Relaxed structures: CsRb2InBr3Cl

Biaxial strain was applied to CsRb2InBr3Cl in the (001) plane. Positive strain is tensile. Indices refer to the conventional cell of the ordered crystal (Pm). The atoms and the rest of the lattice relaxed, so that the only stress is the imposed one.

CsRb2InBr3Cl (Pm), -1.6% biaxial strain in the (001) plane, relaxed in r2SCAN:
{"group": "Pm", "cell": {"a": 8.247, "b": 4.816, "c": 8.584, "beta": 108.23}, "sites": [["Br", "1a", 0.7267, 0, 0.2344], ["Br", "1b", 0.2717, 0.5, 0.2671], ["Br", "1b", 0.7381, 0.5, 0.7546], ["Cl", "1a", 0.2425, 0, 0.7294], ["Cs", "1a", 0.0195, 0, 0.9997], ["In", "1b", 0.4987, 0.5, 0.9974], ["Rb", "1a", 0.4995, 0, 0.5127], ["Rb", "1b", 0.0034, 0.5, 0.5047]]}

CsRb2InBr3Cl (Pm), -1.6% biaxial strain in the (001) plane, relaxed in PBEsol:
{"group": "Pm", "cell": {"a": 8.141, "b": 4.748, "c": 8.435, "beta": 108.31}, "sites": [["Br", "1a", 0.7263, 0, 0.2343], ["Br", "1b", 0.2714, 0.5, 0.2624], ["Br", "1b", 0.7378, 0.5, 0.7535], ["Cl", "1a", 0.2473, 0, 0.7362], ["Cs", "1a", 0.0156, 0, 0.999], ["In", "1b", 0.4974, 0.5, 0.9971], ["Rb", "1a", 0.4987, 0, 0.5115], ["Rb", "1b", 0.0055, 0.5, 0.5059]]}

CsRb2InBr3Cl (Pm), -0.8% biaxial strain in the (001) plane, relaxed in r2SCAN:
{"group": "Pm", "cell": {"a": 8.314, "b": 4.855, "c": 8.513, "beta": 108.52}, "sites": [["Br", "1a", 0.7266, 0, 0.2349], ["Br", "1b", 0.2722, 0.5, 0.2659], ["Br", "1b", 0.7386, 0.5, 0.7538], ["Cl", "1a", 0.2421, 0, 0.7296], ["Cs", "1a", 0.0182, 0, 0.9995], ["In", "1b", 0.499, 0.5, 0.9982], ["Rb", "1a", 0.4991, 0, 0.5132], ["Rb", "1b", 0.0042, 0.5, 0.5048]]}

CsRb2InBr3Cl (Pm), -0.8% biaxial strain in the (001) plane, relaxed in PBEsol:
{"group": "Pm", "cell": {"a": 8.207, "b": 4.786, "c": 8.367, "beta": 108.61}, "sites": [["Br", "1a", 0.7263, 0, 0.2345], ["Br", "1b", 0.2715, 0.5, 0.2615], ["Br", "1b", 0.7382, 0.5, 0.7531], ["Cl", "1a", 0.2469, 0, 0.7363], ["Cs", "1a", 0.0147, 0, 0.9988], ["In", "1b", 0.4979, 0.5, 0.9977], ["Rb", "1a", 0.4984, 0, 0.5119], ["Rb", "1b", 0.0061, 0.5, 0.5061]]}

CsRb2InBr3Cl (Pm), +0.8% biaxial strain in the (001) plane, relaxed in r2SCAN:
{"group": "Pm", "cell": {"a": 8.367, "b": 4.933, "c": 8.448, "beta": 109.13}, "sites": [["Br", "1a", 0.2359, 0, 0.7265], ["Br", "1b", 0.2634, 0.5, 0.273], ["Br", "1b", 0.7524, 0.5, 0.7398], ["Cl", "1a", 0.73, 0, 0.2415], ["Cs", "1a", 0.9991, 0, 0.0156], ["In", "1b", 0.9998, 0.5, 0.4996], ["Rb", "1a", 0.5143, 0, 0.4985], ["Rb", "1b", 0.5052, 0.5, 0.0057]]}

CsRb2InBr3Cl (Pm), +0.8% biaxial strain in the (001) plane, relaxed in PBEsol:
{"group": "Pm", "cell": {"a": 8.225, "b": 4.864, "c": 8.339, "beta": 109.22}, "sites": [["Br", "1a", 0.2344, 0, 0.7258], ["Br", "1b", 0.2599, 0.5, 0.2722], ["Br", "1b", 0.753, 0.5, 0.7392], ["Cl", "1a", 0.7356, 0, 0.2454], ["Cs", "1a", 0.9988, 0, 0.0134], ["In", "1b", 0.9989, 0.5, 0.4988], ["Rb", "1a", 0.5132, 0, 0.4981], ["Rb", "1b", 0.5062, 0.5, 0.007]]}

CsRb2InBr3Cl (Pm), +1.6% biaxial strain in the (001) plane, relaxed in r2SCAN:
{"group": "Pm", "cell": {"a": 8.29, "b": 4.972, "c": 8.516, "beta": 109.45}, "sites": [["Br", "1a", 0.2358, 0, 0.7259], ["Br", "1b", 0.2625, 0.5, 0.2737], ["Br", "1b", 0.7522, 0.5, 0.7406], ["Cl", "1a", 0.7293, 0, 0.2404], ["Cs", "1a", 0.9992, 0, 0.0149], ["In", "1b", 0.0006, 0.5, 0.4999], ["Rb", "1a", 0.5153, 0, 0.4985], ["Rb", "1b", 0.5051, 0.5, 0.0062]]}

CsRb2InBr3Cl (Pm), +1.6% biaxial strain in the (001) plane, relaxed in PBEsol:
{"group": "Pm", "cell": {"a": 8.152, "b": 4.902, "c": 8.406, "beta": 109.54}, "sites": [["Br", "1a", 0.2342, 0, 0.7254], ["Br", "1b", 0.2592, 0.5, 0.2726], ["Br", "1b", 0.7531, 0.5, 0.7398], ["Cl", "1a", 0.735, 0, 0.2445], ["Cs", "1a", 0.9988, 0, 0.013], ["In", "1b", 0.9995, 0.5, 0.4992], ["Rb", "1a", 0.5139, 0, 0.498], ["Rb", "1b", 0.5063, 0.5, 0.0074]]}

CsRb2InBr3Cl (Pm), +1.6% biaxial strain in the (001) plane, other dimensions held, relaxed in r2SCAN:
{"group": "Pm", "cell": {"a": 8.454, "b": 4.972, "c": 8.516, "beta": 109.08}, "sites": [["Br", "1a", 0.2346, 0, 0.7253], ["Br", "1b", 0.2624, 0.5, 0.2732], ["Br", "1b", 0.7527, 0.5, 0.7397], ["Cl", "1a", 0.7269, 0, 0.238], ["Cs", "1a", 0.9981, 0, 0.0159], ["In", "1b", 0.0042, 0.5, 0.5034], ["Rb", "1a", 0.515, 0, 0.4974], ["Rb", "1b", 0.5062, 0.5, 0.0071]]}

CsRb2InBr3Cl (Pm), +1.6% biaxial strain in the (001) plane, other dimensions held, relaxed in PBEsol:
{"group": "Pm", "cell": {"a": 8.31, "b": 4.902, "c": 8.406, "beta": 109.2}, "sites": [["Br", "1a", 0.2331, 0, 0.7248], ["Br", "1b", 0.2588, 0.5, 0.2722], ["Br", "1b", 0.7535, 0.5, 0.7388], ["Cl", "1a", 0.7331, 0, 0.2426], ["Cs", "1a", 0.9978, 0, 0.0137], ["In", "1b", 0.0026, 0.5, 0.5023], ["Rb", "1a", 0.5135, 0, 0.497], ["Rb", "1b", 0.5076, 0.5, 0.0086]]}
